Relaxed structures: Zn2SSe

One point defect at a time was put into Zn2SSe: S vacancy; Zn vacancy (next to 1 S and 3 Se); Se vacancy. The perfect cell has 28 atoms. Its lattice was held, and the atoms relaxed.

A neutral S vacancy in Zn2SSe (R3m), 28-atom cell, relaxed in r2SCAN:
27
Lattice="-5.8616 1.1281 6.3873 3.9077 4.5123 6.3873 -1.9539 5.6403 -6.3873" pbc="T T T"
S -1.903 5.675 -3.998
Se -3.933 4.509 -0.789
Se -0.037 4.53 -0.843
Se -1.97 8.065 -0.696
Zn -3.903 6.811 0.02
Zn -0.002 6.827 -0.034
Zn -1.946 3.34 0.083
S 0.01 6.719 2.347
S -2.015 3.32 2.41
S -3.857 6.847 2.363
Zn -4.033 2.006 2.924
Zn -3.693 9.273 2.877
Zn -1.989 5.605 3.13
Zn -5.775 5.671 3.091
Zn -0.015 2.318 3.216
Zn 1.929 5.575 3.186
Zn 0.454 8.759 3.279
Se -3.944 2.214 5.445
Se -3.898 9.077 5.41
Se -1.943 5.615 5.595
Se 1.799 5.573 5.694
Zn -3.94 4.498 6.375
Zn 3.868 4.53 6.41
Zn -2.057 7.879 6.415
Zn -0.188 4.619 7.117
S -3.922 4.5 8.733
S -2.01 7.895 8.764

A neutral Zn vacancy (next to 1 S and 3 Se) in Zn2SSe (R3m), 28-atom cell, relaxed in r2SCAN:
{"group": "R3", "cell": {"a": 10.339, "c": 19.162}, "sites": [["S", "3a", 0, 0, 0.5519], ["S", "9b", 0.0486, 0.8094, 0.2204], ["S", "9b", 0.1426, 0.4278, 0.5541], ["Se", "3a", 0, 0, 0.053], ["Se", "9b", 0.0513, 0.8105, 0.7202], ["Se", "9b", 0.1557, 0.4462, 0.0538], ["Zn", "3a", 0, 0, 0.9236], ["Zn", "9b", 0.0453, 0.8155, 0.5903], ["Zn", "9b", 0.0569, 0.8112, 0.0987], ["Zn", "9b", 0.14, 0.4207, 0.4323], ["Zn", "9b", 0.1433, 0.4285, 0.9265]]}
